Relaxed structures: Hf2Nb3CN4

Shear strain was applied to Hf2Nb3CN4 between [001] and [010]. The strain is the decrease of the right angle between them, in hundredths of a radian. Indices refer to the conventional cell of the ordered crystal (Cm). Only the atoms relaxed in the strained cells.

Hf2Nb3CN4 (Cm), +1.5% shear strain between [001] and [010], relaxed in PBEsol (VASP):
10
Lattice="-0.0235 -3.1374 0 -2.5291 1.5496 -4.5643 5.1501 1.6073 -4.5646" pbc="T T T"
Hf 1.298 0.009 -7.31
N 2.567 1.588 -6.393
N 0.058 0.005 -5.51
Hf 3.89 0.035 -5.5
C -2.51 1.546 -4.554
Nb 1.212 -1.541 -4.464
Nb -1.214 -0.026 -3.761
N 2.568 0.027 -3.674
N -0.006 -1.576 -2.686
Nb 1.286 0.003 -1.793

Hf2Nb3CN4 (Cm), +3% shear strain between [001] and [010], relaxed in PBEsol (VASP):
10
Lattice="-0.0471 -3.1374 0 -2.5174 1.5306 -4.5643 5.1619 1.6458 -4.5646" pbc="T T T"
Hf 1.297 0.018 -7.31
N 2.578 1.606 -6.393
N 0.058 0.009 -5.508
Hf 3.89 0.07 -5.5
C -2.499 1.523 -4.554
Nb 1.204 -1.513 -4.462
Nb -1.218 -0.052 -3.762
N 2.57 0.055 -3.673
N -0.018 -1.583 -2.687
Nb 1.285 0.004 -1.795

Hf2Nb3CN4 (Cm), +4.5% shear strain between [001] and [010], relaxed in PBEsol (VASP):
10
Lattice="-0.0706 -3.1374 0 -2.5056 1.5115 -4.5643 5.1736 1.6843 -4.5646" pbc="T T T"
Hf 1.298 0.027 -7.31
N 2.59 1.625 -6.394
N 0.057 0.013 -5.505
Hf 3.891 0.104 -5.5
C -2.49 1.499 -4.555
Nb 1.2 -1.483 -4.458
Nb -1.224 -0.078 -3.764
N 2.573 0.085 -3.671
N -0.03 -1.591 -2.69
Nb 1.283 0.004 -1.798
